Crystal record: RuNiSi (P4/nmm)

This crystal was built from PtNiSi (P4/nmm) by replacing Pt by Ru.

Structure relaxed by r2SCAN in the program VASP. Also run on that structure: the hybrid HSE06 (VASP) and AM05+SOC (VASP). Relaxed separately: PBEsol (VASP).

Computing times, on virtual CPUs of a shared Intel Xeon server
Method | k-points | One run
r2SCAN (VASP) | 11×11×6 | 6.3 min on 2 CPUs
PBEsol (VASP) | 11×11×6 | 3.3 min on 1 CPU
AM05+SOC (VASP) | 11×11×6 | 3.1 min on 4 CPUs
TPSS (VASP) | 11×11×6 | 9.8 min on 2 CPUs
rMS-RPBEl (VASP) | 11×11×6 | 3.7 min on 4 CPUs
HSE06 (VASP) | 10×10×6 | 57 min on 16 CPUs
One run is the wall time to compute the 6-atom cell from scratch, at fixed geometry with those k-points, plus any analysis of its bands, orbitals and charges, which differs between methods. HSE06 (VASP) takes its exact exchange from every second k-point along each axis.

A machine-learned potential finds that this structure, once disturbed, distorts and gains at least 13 meV per atom. r2SCAN tends to overstate a metal's moments. HSE06 tends to make a metal's bands too wide and its moments too large, so a GGA is often nearer to measurement. The density of states is a broadened average over interpolated bands, and can be 20% or more from the value at the Fermi level itself. Bulk RuNiSi was computed with parallel spins. At its relaxed geometry under PBEsol, the lower of two antiparallel starts ends within 15 meV per magnetic atom, so the true order is left open. That test may not hold for r2SCAN, which finds much larger moments.

The crystal is tetragonal (P4/nmm). Its primitive cell in JSON:
{"lattice_angstrom": [[3.4838, 0.0, 0.0], [0.0, 3.4838, 0.0], [0.0, 0.0, 6.0457]], "species": ["Si", "Si", "Ni", "Ni", "Ru", "Ru"], "fractional": [[0.5, 0.0, 0.746], [0.0, 0.5, 0.254], [0.0, 0.0, 0.0], [0.5, 0.5, 0.0], [0.5, 0.0, 0.3525], [0.0, 0.5, 0.6475]]}

Property | r2SCAN | HSE06 | PBEsol | AM05+SOC
Formation energy (eV/atom) | −0.446 | n/a | −0.447 | n/a
Spin moment per atom (μB) | 0.53 | 0.60 | 0.22 | 0.23
Volume per atom (Å³) | 12.23 | n/a | 12.01 | n/a
Density of states at E_F (states/eV per atom) | 0.52 | 0.17 | 1.11 | 1.13
Highest phonon at Γ (cm⁻¹) | n/a | n/a | 420 | n/a

It has no band gap in r2SCAN, and the states at the Fermi level are mainly Ru d and Ni d. It has none in HSE06 either.

At 0 K, PBEsol finds it unstable against strain.